Relaxed structures: NbZrO4

Biaxial strain was applied to NbZrO4 in the (001) plane. Positive strain is tensile. The atoms and the rest of the lattice relaxed, so that the only stress is the imposed one.

NbZrO4 (P-4m2), -2.4% biaxial strain in the (001) plane, relaxed in PBEsol (VASP):
{"group": "P-4m2", "cell": {"a": 3.473, "c": 5.131}, "sites": [["Nb", "1c", 0.5, 0.5, 0.5], ["O", "2g", 0, 0.5, 0.2999], ["O", "2g", 0, 0.5, 0.7869], ["Zr", "1a", 0, 0, 0]]}

NbZrO4 (P-4m2), -1.2% biaxial strain in the (001) plane, relaxed in PBEsol (VASP):
{"group": "P-4m2", "cell": {"a": 3.516, "c": 5.093}, "sites": [["Nb", "1c", 0.5, 0.5, 0.5], ["O", "2g", 0, 0.5, 0.3009], ["O", "2g", 0, 0.5, 0.7881], ["Zr", "1a", 0, 0, 0]]}

NbZrO4 (P-4m2), +1.2% biaxial strain in the (001) plane, relaxed in PBEsol (VASP):
{"group": "P-4m2", "cell": {"a": 3.601, "c": 5.03}, "sites": [["Nb", "1c", 0.5, 0.5, 0.5], ["O", "2g", 0, 0.5, 0.3034], ["O", "2g", 0, 0.5, 0.7907], ["Zr", "1a", 0, 0, 0]]}

NbZrO4 (P-4m2), +2.4% biaxial strain in the (001) plane, relaxed in PBEsol (VASP):
{"group": "P-4m2", "cell": {"a": 3.644, "c": 5.004}, "sites": [["Nb", "1c", 0.5, 0.5, 0.5], ["O", "2g", 0, 0.5, 0.3048], ["O", "2g", 0, 0.5, 0.7923], ["Zr", "1a", 0, 0, 0]]}

NbZrO4 (P-4m2), +2.4% biaxial strain in the (001) plane, other dimensions held, relaxed in PBEsol (VASP):
{"group": "P-4m2", "cell": {"a": 3.644, "c": 5.06}, "sites": [["Nb", "1c", 0.5, 0.5, 0.5], ["O", "2g", 0, 0.5, 0.3086], ["O", "2g", 0, 0.5, 0.7961], ["Zr", "1a", 0, 0, 0]]}
